Crystal record: TaVSi (P3m1)

This crystal was derived from TaVC (P3m1; itself made from Ta2C by substitution) by replacing C by Si.

How was it computed?
We optimised the atoms and lattice with plane-wave PBEsol, keeping the symmetry. For comparison we relaxed it with the machine-learned potential PET-MAD-S 1.6.

Computing times, on virtual CPUs of a shared Intel Xeon (Granite Rapids) server
Method | k-points | One run
PBEsol | 12×12×7 | 21 s on 1 CPU
r2SCAN | 12×12×7 | 19 s on 1 CPU
PET-MAD-S 1.6 | n/a | under 1 s on 1 CPU
One run is the wall time to compute the 3-atom cell from scratch, at fixed geometry with those k-points, plus any analysis of its bands, orbitals and charges, which differs between methods.

A machine-learned potential finds that this structure, once disturbed, distorts and gains at least 281 meV per atom. PBEsol: This metal's shear constants change too much with the k-mesh or smearing to give. The plasma energy is the unscreened one, from the bands' slopes on the Fermi surface, which was sampled on a fine grid of its own, and not on the k-mesh. It is not the plasmon's energy, which is shifted by transitions between bands. Among metals that have been measured, Drude fits to optical data mostly come within 10% of such values for simple and noble metals. They are up to about 40% lower for transition metals and their compounds, and lower still for strongly correlated ones. The mean over directions is a root mean square. Spin-orbit coupling can matter with Ta: in tests on metals with 5d elements, it lowered the plasma energy by 5% typically and 17% at most. The product ρλ of resistivity and mean free path follows from the Fermi surface alone, which was sampled on a fine grid of its own, and not on the k-mesh. It assumes one mean free path λ for all electrons, and gives neither ρ nor λ by itself. The smaller it is, the less resistivity a thin film's or wire's surfaces add. As a guide to real films it is rough: among metals that have been measured, fits to resistivity against thickness match it for some, and are larger for most, at times tenfold. The mean over directions is a harmonic one. Spin-orbit coupling can matter with Ta: in tests on W and Pt, it raised ρλ by 10 to 25%.

Where are the atoms?
Trigonal, P3m1 (No. 156), with a = 3.122 Å, c = 5.487 Å
Si 1a (0, 0, 0.986)
V 1c (2/3, 1/3, 0.684)
Ta 1b (1/3, 2/3, 0.330)

What does the calculation predict?
Property | PBEsol | PET-MAD-S 1.6
Formation energy (eV/atom) | 0.037 | 0.045
Volume per atom (Å³) | 15.44 | 15.64
Drude plasma energy (mean over directions), in eV | 4.40 | n/a
Resistivity times mean free path, ρλ (mean over directions), in 10⁻¹⁶ Ω m² | 12.9 | n/a

It has no band gap in PBEsol, and the states at the Fermi level are mainly V d and Ta d.

What is known of its stability?
At 0 K, r2SCAN in a DFT program finds it unstable against strain. In PBEsol it is unstable against its elements.